NbTi3Se6Te2 (P3m1)

NbTi3Se6Te2 was modelled from NbMo3Se6Te2 (P3m1; itself made from MoSe2 by substitution) by replacing Mo by Zr, then replacing Zr by Ti.

The geometry is from r2SCAN+D3(BJ) (VASP, 500 eV cutoff) under symmetry constraints. Values from rev-vdW-DF2 (VASP) and optPBE-vdW (VASP) follow a separate relaxation.

Computing times, on virtual CPUs of a shared AMD EPYC server
Method | k-points | One run
r2SCAN+D3(BJ) (VASP) | 10×10×1 | 2.9 min on 6 CPUs
rev-vdW-DF2 (VASP) | 10×10×1 | 4.1 min on 8 CPUs
optPBE-vdW (VASP) | 10×10×1 | 4.8 min on 6 CPUs
One run is the wall time to compute the 12-atom cell from scratch, at fixed geometry with those k-points, plus any analysis of its bands, orbitals and charges, which differs between methods.

optPBE-vdW is a nonlocal van der Waals functional whose exchange was fitted to molecular dimers. The density of states is a broadened average over interpolated bands, and can be 20% or more from the value at the Fermi level itself.

data_NbTi3Se6Te2
_symmetry_space_group_name_H-M 'P3m1'
_symmetry_Int_Tables_number 156
_cell_length_a 3.535
_cell_length_b 3.535
_cell_length_c 26.112
_cell_angle_alpha 90
_cell_angle_beta 90
_cell_angle_gamma 120
loop_
_atom_site_label
_atom_site_fract_x
_atom_site_fract_y
_atom_site_fract_z
Se1 0.3333 0.6667 0.4424
Se2 0.3333 0.6667 0.321
Se3 0.6667 0.3333 0.0637
Se4 0.6667 0.3333 0.6867
Se5 0.3333 0.6667 0.8059
Se6 0.6667 0.3333 0.5612
Nb1 0.3333 0.6667 0.6239
Ti1 0.6667 0.3333 0.382
Ti2 0.3333 0.6667 0.1209
Ti3 0.6667 0.3333 0.8628
Te1 0.6667 0.3333 0.1936
Te2 0.3333 0.6667 0.9358

Property | r2SCAN+D3(BJ) | rev-vdW-DF2 | optPBE-vdW
Formation energy (eV/atom) | −1.005 | −0.879 | −0.883
Volume per atom (Å³) | 23.55 | 23.27 | 24.81
Density of states within 0.4 eV of E_F (states/eV per atom) | 0.51 | 0.69 | 0.65

It has no band gap in r2SCAN+D3(BJ), and the states at the Fermi level are mainly Ti d and Nb d.